CuCrS2 (R-3m)

This crystal was built from AuCrS2 (R3m) by replacing Au by Cu.

Method
PBEsol: plane-wave DFT (VASP), gave the structure
PET-OMat-S: machine-learned potential, relaxed for itself

Computing times, on virtual CPUs of a shared server
Method | k-points | One run
PBEsol (VASP) | 8×8×8 | not given
r2SCAN (Quantum ESPRESSO) | 8×8×8 | 19 min on 16 CPUs
PET-OMat-S | n/a | under 1 s on 1 CPU
One run is the wall time to compute the 8-atom cell from scratch, at fixed geometry with those k-points, plus any analysis of its bands, orbitals and charges, which differs between methods.

The formation energy's elemental references include the S8 molecule. Bulk CuCrS2 was computed with one antiparallel order, which can lower its symmetry. At its relaxed geometry under PBEsol, the parallel order ends within 15 meV per magnetic atom, so the true order is left open.

Properties
Property | Method and value
Band gap (eV) | PBEsol gives 0.63
Formation energy (eV/atom) | PBEsol gives −0.469, PET-OMat-S gives −0.504
Volume per atom (Å³) | PBEsol gives 17.60, PET-OMat-S gives 18.57
Bulk modulus (GPa) | PET-OMat-S gives 76

In PBEsol the gap is indirect; the valence edge is mainly S p; the conduction edge is mainly Cr d. r2SCAN in the program Quantum ESPRESSO disagrees on the band gap, giving 1.18 eV. mBJ in the program VASP has no result, as it failed a test of convergence.

Experiment
A sample of this composition has been made, with a cell that fits R3m (Kanematsu et al., 2021).

Stability
At 0 K, PET-OMat-S finds it unstable, with imaginary vibration in a supercell of 32 atoms (down to 53i cm⁻¹).

Structure
The crystal is trigonal (R-3m). Its 8-atom cell in JSON:
{"lattice_angstrom": [[3.4668, 0.0, 0.0], [1.7334, -3.0023, 0.0], [-1.7334, 1.0008, -13.5245]], "species": ["S", "S", "S", "S", "Cr", "Cr", "Cu", "Cu"], "fractional": [[0.9688, 0.9688, 0.9063], [0.8641, 0.8641, 0.5924], [0.4688, 0.4688, 0.4063], [0.3641, 0.3641, 0.0924], [0.6664, 0.6664, 0.9993], [0.1664, 0.1664, 0.4993], [0.9164, 0.9164, 0.7493], [0.4164, 0.4164, 0.2493]]}